Relaxed structures: Hf4S2Se5Te

In Hf4S2Se5Te, one Se atom in 10 (site 5 of 5) was replaced by O, P or Br. All runs used one cell of 24 atoms, in which the atoms and the lattice relaxed.

Hf4S2Se5Te (Pm), relaxed in r2SCAN+D3(BJ):
{"group": "Pm", "cell": {"a": 6.489, "b": 3.756, "c": 12.581, "beta": 90.09}, "sites": [["Hf", "1a", 0.0039, 0, 0.9911], ["Hf", "1a", 0.9931, 0, 0.5062], ["Hf", "1b", 0.4987, 0.5, 0.9923], ["Hf", "1b", 0.5052, 0.5, 0.5075], ["S", "1a", 0.3355, 0, 0.8838], ["S", "1b", 0.8334, 0.5, 0.398], ["Se", "1a", 0.6622, 0, 0.6312], ["Se", "1a", 0.6706, 0, 0.1166], ["Se", "1b", 0.165, 0.5, 0.1164], ["Se", "1b", 0.1689, 0.5, 0.629], ["Se", "1b", 0.8328, 0.5, 0.8683], ["Te", "1a", 0.3307, 0, 0.3596]]}

O substituting for Se (site 5 of 5) in Hf4S2Se5Te (Pm), 1 in 10, relaxed in r2SCAN+D3(BJ):
24
Lattice="-6.4226 3.7197 0.0357 6.4226 3.7197 -0.0357 0.0673 3.7197 -12.5736" pbc="T T T"
Se 1.097 5.571 -11.078
Se 4.352 7.439 -11.092
Se 1.097 9.308 -11.078
Se -2.077 7.439 -11.048
Te 2.15 7.439 -8.056
Te 2.196 3.72 -7.944
S 5.433 5.545 -7.605
S -0.989 5.614 -7.569
Hf 0.013 7.439 -6.156
Hf -0.091 3.72 -6.142
Hf -3.058 5.463 -6.108
Hf 3.365 5.696 -6.144
O -2.091 3.72 -5.449
Se -5.26 5.589 -4.582
Se 1.162 5.57 -4.618
Se -2.11 7.439 -4.575
Se -1.117 1.87 -1.648
Se -1.117 5.569 -1.648
S 2.119 3.72 -1.457
S -4.302 3.72 -1.429
Hf 3.171 1.858 -0.083
Hf -0.006 3.72 -0.076
Hf 3.171 5.581 -0.083
Hf -0.012 7.439 -0.102

O substituting for Se (site 5 of 5) in Hf4S2Se5Te (Pm), 1 in 10, relaxed in rVV10:
24
Lattice="-6.4923 3.759 0.0363 6.4923 3.759 -0.0363 0.0695 3.759 -12.545" pbc="T T T"
Se 1.101 5.628 -11.022
Se -2.101 7.518 -10.986
Se 4.4 7.518 -11.034
Se 1.101 9.409 -11.022
Te 2.178 7.518 -8.075
Te 2.223 3.759 -7.963
S 5.498 5.604 -7.611
S -0.995 5.674 -7.575
Hf -0.083 3.759 -6.127
Hf -3.085 5.517 -6.087
Hf 3.408 5.76 -6.123
Hf 0.011 7.518 -6.143
O -2.11 3.759 -5.417
Se 1.183 5.628 -4.573
Se -5.31 5.649 -4.536
Se -2.13 7.518 -4.529
Se -1.138 1.893 -1.687
Se -1.138 5.625 -1.687
S 2.14 3.759 -1.474
S -4.35 3.759 -1.449
Hf 3.203 1.877 -0.086
Hf -0.005 3.759 -0.081
Hf 3.203 5.641 -0.086
Hf -0.016 7.518 -0.115

P substituting for Se (site 5 of 5) in Hf4S2Se5Te (Pm), 1 in 10, relaxed in r2SCAN+D3(BJ):
24
Lattice="-6.4996 3.7016 -0.01 6.4996 3.7016 0.01 -0.0189 3.7016 -12.5638" pbc="T T T"
Se 1.047 5.548 -11.106
Se -2.17 7.403 -11.108
Se 4.334 7.403 -11.105
Se 1.047 9.258 -11.106
Te 2.146 7.403 -8.074
Te 2.151 3.702 -8.031
S 5.418 5.536 -7.566
S -1.081 5.569 -7.576
Hf -0.055 7.403 -6.177
Hf -0.128 3.702 -6.134
Hf -3.172 5.509 -6.118
Hf 3.328 5.596 -6.108
P -2.206 3.702 -4.692
Se -5.402 5.547 -4.65
Se 1.098 5.558 -4.64
Se -2.183 7.403 -4.583
Se -1.099 1.858 -1.688
Se -1.099 5.545 -1.688
S -4.33 3.702 -1.502
S 2.166 3.702 -1.486
Hf 0.016 3.702 -0.124
Hf -3.266 5.552 -0.122
Hf 3.233 5.553 -0.112
Hf 0.017 7.403 -0.14

P substituting for Se (site 5 of 5) in Hf4S2Se5Te (Pm), 1 in 10, relaxed in rVV10:
24
Lattice="-6.5726 3.7442 -0.0137 6.5726 3.7442 0.0137 -0.0263 3.7442 -12.5568" pbc="T T T"
Se 1.046 5.61 -11.067
Se -2.202 7.488 -11.067
Se 4.377 7.488 -11.062
Se 1.046 9.367 -11.067
Te 2.174 3.744 -8.058
Te 2.17 7.488 -8.104
S -1.095 5.633 -7.598
S 5.477 5.599 -7.585
Hf -0.06 7.488 -6.186
Hf -0.139 3.744 -6.134
Hf -3.209 5.568 -6.116
Hf 3.364 5.664 -6.102
P -2.233 3.744 -4.671
Se -5.467 5.611 -4.626
Se 1.106 5.622 -4.612
Se -2.212 7.488 -4.555
Se -1.114 1.882 -1.719
Se -1.114 5.607 -1.719
S -4.377 3.744 -1.52
S 2.191 3.744 -1.498
Hf 0.019 3.744 -0.123
Hf -3.302 5.616 -0.123
Hf 3.271 5.617 -0.109
Hf 0.02 7.488 -0.145

Br substituting for Se (site 5 of 5) in Hf4S2Se5Te (Pm), 1 in 10, spin-polarized, relaxed in r2SCAN+D3(BJ):
24
Lattice="-6.4772 3.7311 -0.0141 6.4772 3.7311 0.0141 -0.0268 3.7311 -12.6519" pbc="T T T"
Se 1.049 5.599 -11.16
Se -2.154 7.462 -11.174
Se 4.322 7.462 -11.159
Se 1.049 9.326 -11.16
Te 2.114 3.731 -8.159
Te 2.13 7.462 -8.094
S -1.118 5.57 -7.614
S 5.359 5.623 -7.599
Hf 0.009 3.731 -6.296
Hf 3.217 5.539 -6.281
Hf -3.261 5.654 -6.295
Hf -0.08 7.462 -6.247
Se -5.403 5.604 -4.724
Se 1.074 5.589 -4.71
Se -2.206 7.462 -4.662
Br -2.2 3.731 -4.588
Se -1.067 1.862 -1.658
Se -1.067 5.6 -1.658
S -4.291 3.731 -1.466
S 2.187 3.731 -1.453
Hf 0.036 3.731 -0.101
Hf -3.238 5.598 -0.09
Hf 3.239 5.595 -0.076
Hf 0.034 7.462 -0.095

Br substituting for Se (site 5 of 5) in Hf4S2Se5Te (Pm), 1 in 10, spin-polarized, relaxed in rVV10:
24
Lattice="-6.547 3.7762 -0.0153 6.547 3.7762 0.0153 -0.0295 3.7762 -12.6283" pbc="T T T"
Se 1.052 5.668 -11.107
Se -2.178 7.552 -11.121
Se 4.366 7.552 -11.104
Se 1.052 9.437 -11.107
Te 2.137 3.776 -8.183
Te 2.158 7.552 -8.113
S -1.129 5.637 -7.619
S 5.418 5.691 -7.604
Hf 0.014 3.776 -6.288
Hf 3.25 5.603 -6.27
Hf -3.297 5.726 -6.285
Hf -0.084 7.552 -6.24
Se -5.462 5.671 -4.684
Se 1.085 5.657 -4.668
Se -2.231 7.552 -4.619
Br -2.231 3.776 -4.547
Se -1.079 1.883 -1.693
Se -1.079 5.669 -1.693
S -4.335 3.776 -1.484
S 2.213 3.776 -1.471
Hf 0.036 3.776 -0.111
Hf -3.276 5.666 -0.093
Hf 3.271 5.663 -0.078
Hf 0.034 7.552 -0.1
